Relaxed structures: CaScCu2Pb2

Biaxial strain was applied to CaScCu2Pb2 in the (0001) plane. Positive strain is tensile. Indices refer to the conventional cell of the ordered crystal (P-3m1). The atoms and the rest of the lattice relaxed, so that the only stress is the imposed one.

CaScCu2Pb2 (P-3m1), relaxed in r2SCAN (our DFT code):
{"group": "P-3m1", "cell": {"a": 4.503, "c": 7.595}, "sites": [["Ca", "1a", 0, 0, 0], ["Cu", "2d", "1/3", "2/3", 0.3516], ["Pb", "2d", "1/3", "2/3", 0.7358], ["Sc", "1b", 0, 0, 0.5]]}

CaScCu2Pb2 (P-3m1), relaxed in PBEsol (our DFT code):
{"group": "P-3m1", "cell": {"a": 4.515, "c": 7.288}, "sites": [["Ca", "1a", 0, 0, 0], ["Cu", "2d", "1/3", "2/3", 0.334], ["Pb", "2d", "1/3", "2/3", 0.7317], ["Sc", "1b", 0, 0, 0.5]]}

CaScCu2Pb2 (P-3m1), relaxed in vdW-DF3-opt2 (Quantum ESPRESSO):
{"group": "P-3m1", "cell": {"a": 4.497, "c": 7.478}, "sites": [["Ca", "1a", 0, 0, 0], ["Cu", "2d", "1/3", "2/3", 0.3502], ["Pb", "2d", "1/3", "2/3", 0.7404], ["Sc", "1b", 0, 0, 0.5]]}

CaScCu2Pb2 (P-3m1), relaxed in LDA (GPAW):
{"group": "P-3m1", "cell": {"a": 4.456, "c": 7.182}, "sites": [["Ca", "1a", 0, 0, 0], ["Cu", "2d", "1/3", "2/3", 0.3326], ["Pb", "2d", "1/3", "2/3", 0.7316], ["Sc", "1b", 0, 0, 0.5]]}

CaScCu2Pb2 (P-3m1), relaxed in HSE06 (our DFT code):
{"group": "P-3m1", "cell": {"a": 4.568, "c": 7.436}, "sites": [["Ca", "1a", 0, 0, 0], ["Cu", "2d", "1/3", "2/3", 0.3311], ["Pb", "2d", "1/3", "2/3", 0.7282], ["Sc", "1b", 0, 0, 0.5]]}

CaScCu2Pb2 (P-3m1), relaxed in HISS (our DFT code):
{"group": "P-3m1", "cell": {"a": 4.554, "c": 7.46}, "sites": [["Ca", "1a", 0, 0, 0], ["Cu", "2d", "1/3", "2/3", 0.3318], ["Pb", "2d", "1/3", "2/3", 0.7272], ["Sc", "1b", 0, 0, 0.5]]}

CaScCu2Pb2 (P-3m1), +0.5% biaxial strain in the (0001) plane, relaxed in r2SCAN (our DFT code):
{"group": "P-3m1", "cell": {"a": 4.526, "c": 7.545}, "sites": [["Ca", "1a", 0, 0, 0], ["Cu", "2d", "1/3", "2/3", 0.3483], ["Pb", "2d", "1/3", "2/3", 0.7347], ["Sc", "1b", 0, 0, 0.5]]}

CaScCu2Pb2 (P-3m1), +0.5% biaxial strain in the (0001) plane, relaxed in PBEsol (our DFT code):
{"group": "P-3m1", "cell": {"a": 4.539, "c": 7.224}, "sites": [["Ca", "1a", 0, 0, 0], ["Cu", "2d", "1/3", "2/3", 0.3298], ["Pb", "2d", "1/3", "2/3", 0.7301], ["Sc", "1b", 0, 0, 0.5]]}

CaScCu2Pb2 (P-3m1), +0.5% biaxial strain in the (0001) plane, relaxed in vdW-DF3-opt2 (Quantum ESPRESSO):
{"group": "P-3m1", "cell": {"a": 4.519, "c": 7.412}, "sites": [["Ca", "1a", 0, 0, 0], ["Cu", "2d", "1/3", "2/3", 0.3456], ["Pb", "2d", "1/3", "2/3", 0.739], ["Sc", "1b", 0, 0, 0.5]]}

CaScCu2Pb2 (P-3m1), +0.5% biaxial strain in the (0001) plane, relaxed in LDA (GPAW):
{"group": "P-3m1", "cell": {"a": 4.478, "c": 7.134}, "sites": [["Ca", "1a", 0, 0, 0], ["Cu", "2d", "1/3", "2/3", 0.3296], ["Pb", "2d", "1/3", "2/3", 0.7305], ["Sc", "1b", 0, 0, 0.5]]}

CaScCu2Pb2 (P-3m1), +0.5% biaxial strain in the (0001) plane, relaxed in r2SCAN+SOC (our DFT code):
{"group": "P-3m1", "cell": {"a": 4.535, "c": 7.427}, "sites": [["Ca", "1a", 0, 0, 0], ["Cu", "2d", "1/3", "2/3", 0.3401], ["Pb", "2d", "1/3", "2/3", 0.733], ["Sc", "1b", 0, 0, 0.5]]}

CaScCu2Pb2 (P-3m1), +0.5% biaxial strain in the (0001) plane, relaxed in HSE06 (our DFT code):
{"group": "P-3m1", "cell": {"a": 4.591, "c": 7.409}, "sites": [["Ca", "1a", 0, 0, 0], ["Cu", "2d", "1/3", "2/3", 0.3297], ["Pb", "2d", "1/3", "2/3", 0.7273], ["Sc", "1b", 0, 0, 0.5]]}

CaScCu2Pb2 (P-3m1), +1% biaxial strain in the (0001) plane, relaxed in r2SCAN (our DFT code):
{"group": "P-3m1", "cell": {"a": 4.548, "c": 7.464}, "sites": [["Ca", "1a", 0, 0, 0], ["Cu", "2d", "1/3", "2/3", 0.3423], ["Pb", "2d", "1/3", "2/3", 0.7326], ["Sc", "1b", 0, 0, 0.5]]}

CaScCu2Pb2 (P-3m1), +1% biaxial strain in the (0001) plane, relaxed in PBEsol (our DFT code):
{"group": "P-3m1", "cell": {"a": 4.561, "c": 7.179}, "sites": [["Ca", "1a", 0, 0, 0], ["Cu", "2d", "1/3", "2/3", 0.3273], ["Pb", "2d", "1/3", "2/3", 0.7292], ["Sc", "1b", 0, 0, 0.5]]}

CaScCu2Pb2 (P-3m1), +1% biaxial strain in the (0001) plane, relaxed in vdW-DF3-opt2 (Quantum ESPRESSO):
{"group": "P-3m1", "cell": {"a": 4.542, "c": 7.309}, "sites": [["Ca", "1a", 0, 0, 0], ["Cu", "2d", "1/3", "2/3", 0.3375], ["Pb", "2d", "1/3", "2/3", 0.7364], ["Sc", "1b", 0, 0, 0.5]]}

CaScCu2Pb2 (P-3m1), +1% biaxial strain in the (0001) plane, relaxed in LDA (GPAW):
{"group": "P-3m1", "cell": {"a": 4.5, "c": 7.094}, "sites": [["Ca", "1a", 0, 0, 0], ["Cu", "2d", "1/3", "2/3", 0.3273], ["Pb", "2d", "1/3", "2/3", 0.7296], ["Sc", "1b", 0, 0, 0.5]]}

CaScCu2Pb2 (P-3m1), +1% biaxial strain in the (0001) plane, relaxed in r2SCAN+SOC (our DFT code):
{"group": "P-3m1", "cell": {"a": 4.558, "c": 7.379}, "sites": [["Ca", "1a", 0, 0, 0], ["Cu", "2d", "1/3", "2/3", 0.3372], ["Pb", "2d", "1/3", "2/3", 0.7317], ["Sc", "1b", 0, 0, 0.5]]}

CaScCu2Pb2 (P-3m1), +1% biaxial strain in the (0001) plane, relaxed in HSE06 (our DFT code):
{"group": "P-3m1", "cell": {"a": 4.614, "c": 7.385}, "sites": [["Ca", "1a", 0, 0, 0], ["Cu", "2d", "1/3", "2/3", 0.3288], ["Pb", "2d", "1/3", "2/3", 0.7266], ["Sc", "1b", 0, 0, 0.5]]}

CaScCu2Pb2 (P-3m1), +1.5% biaxial strain in the (0001) plane, relaxed in r2SCAN (our DFT code):
{"group": "P-3m1", "cell": {"a": 4.571, "c": 7.393}, "sites": [["Ca", "1a", 0, 0, 0], ["Cu", "2d", "1/3", "2/3", 0.3373], ["Pb", "2d", "1/3", "2/3", 0.7307], ["Sc", "1b", 0, 0, 0.5]]}

CaScCu2Pb2 (P-3m1), +1.5% biaxial strain in the (0001) plane, relaxed in PBEsol (our DFT code):
{"group": "P-3m1", "cell": {"a": 4.584, "c": 7.143}, "sites": [["Ca", "1a", 0, 0, 0], ["Cu", "2d", "1/3", "2/3", 0.3254], ["Pb", "2d", "1/3", "2/3", 0.7285], ["Sc", "1b", 0, 0, 0.5]]}

CaScCu2Pb2 (P-3m1), +1.5% biaxial strain in the (0001) plane, relaxed in vdW-DF3-opt2 (Quantum ESPRESSO):
{"group": "P-3m1", "cell": {"a": 4.564, "c": 7.235}, "sites": [["Ca", "1a", 0, 0, 0], ["Cu", "2d", "1/3", "2/3", 0.332], ["Pb", "2d", "1/3", "2/3", 0.7345], ["Sc", "1b", 0, 0, 0.5]]}

CaScCu2Pb2 (P-3m1), +1.5% biaxial strain in the (0001) plane, relaxed in LDA (GPAW):
{"group": "P-3m1", "cell": {"a": 4.523, "c": 7.057}, "sites": [["Ca", "1a", 0, 0, 0], ["Cu", "2d", "1/3", "2/3", 0.3256], ["Pb", "2d", "1/3", "2/3", 0.7288], ["Sc", "1b", 0, 0, 0.5]]}

CaScCu2Pb2 (P-3m1), +1.5% biaxial strain in the (0001) plane, relaxed in r2SCAN+SOC (our DFT code):
{"group": "P-3m1", "cell": {"a": 4.58, "c": 7.34}, "sites": [["Ca", "1a", 0, 0, 0], ["Cu", "2d", "1/3", "2/3", 0.335], ["Pb", "2d", "1/3", "2/3", 0.7306], ["Sc", "1b", 0, 0, 0.5]]}

CaScCu2Pb2 (P-3m1), +1.5% biaxial strain in the (0001) plane, relaxed in HSE06 (our DFT code):
{"group": "P-3m1", "cell": {"a": 4.637, "c": 7.364}, "sites": [["Ca", "1a", 0, 0, 0], ["Cu", "2d", "1/3", "2/3", 0.3283], ["Pb", "2d", "1/3", "2/3", 0.7261], ["Sc", "1b", 0, 0, 0.5]]}

CaScCu2Pb2 (P-3m1), +1.5% biaxial strain in the (0001) plane, relaxed in HISS (our DFT code):
{"group": "P-3m1", "cell": {"a": 4.623, "c": 7.387}, "sites": [["Ca", "1a", 0, 0, 0], ["Cu", "2d", "1/3", "2/3", 0.3289], ["Pb", "2d", "1/3", "2/3", 0.7251], ["Sc", "1b", 0, 0, 0.5]]}

CaScCu2Pb2 (P-3m1), +1.5% biaxial strain in the (0001) plane, other dimensions held, relaxed in r2SCAN (our DFT code):
{"group": "P-3m1", "cell": {"a": 4.571, "c": 7.594}, "sites": [["Ca", "1a", 0, 0, 0], ["Cu", "2d", "1/3", "2/3", 0.3486], ["Pb", "2d", "1/3", "2/3", 0.7322], ["Sc", "1b", 0, 0, 0.5]]}

CaScCu2Pb2 (P-3m1), +1.5% biaxial strain in the (0001) plane, other dimensions held, relaxed in PBEsol (our DFT code):
{"group": "P-3m1", "cell": {"a": 4.584, "c": 7.285}, "sites": [["Ca", "1a", 0, 0, 0], ["Cu", "2d", "1/3", "2/3", 0.3308], ["Pb", "2d", "1/3", "2/3", 0.7275], ["Sc", "1b", 0, 0, 0.5]]}

CaScCu2Pb2 (P-3m1), +1.5% biaxial strain in the (0001) plane, other dimensions held, relaxed in vdW-DF3-opt2 (Quantum ESPRESSO):
{"group": "P-3m1", "cell": {"a": 4.564, "c": 7.481}, "sites": [["Ca", "1a", 0, 0, 0], ["Cu", "2d", "1/3", "2/3", 0.3468], ["Pb", "2d", "1/3", "2/3", 0.7365], ["Sc", "1b", 0, 0, 0.5]]}

CaScCu2Pb2 (P-3m1), +1.5% biaxial strain in the (0001) plane, other dimensions held, relaxed in LDA (GPAW):
{"group": "P-3m1", "cell": {"a": 4.523, "c": 7.181}, "sites": [["Ca", "1a", 0, 0, 0], ["Cu", "2d", "1/3", "2/3", 0.3303], ["Pb", "2d", "1/3", "2/3", 0.728], ["Sc", "1b", 0, 0, 0.5]]}

CaScCu2Pb2 (P-3m1), +1.5% biaxial strain in the (0001) plane, other dimensions held, relaxed in r2SCAN+SOC (our DFT code):
{"group": "P-3m1", "cell": {"a": 4.58, "c": 7.48}, "sites": [["Ca", "1a", 0, 0, 0], ["Cu", "2d", "1/3", "2/3", 0.3408], ["Pb", "2d", "1/3", "2/3", 0.7306], ["Sc", "1b", 0, 0, 0.5]]}

CaScCu2Pb2 (P-3m1), +1.5% biaxial strain in the (0001) plane, other dimensions held, relaxed in HSE06 (our DFT code):
{"group": "P-3m1", "cell": {"a": 4.637, "c": 7.437}, "sites": [["Ca", "1a", 0, 0, 0], ["Cu", "2d", "1/3", "2/3", 0.3303], ["Pb", "2d", "1/3", "2/3", 0.7254], ["Sc", "1b", 0, 0, 0.5]]}
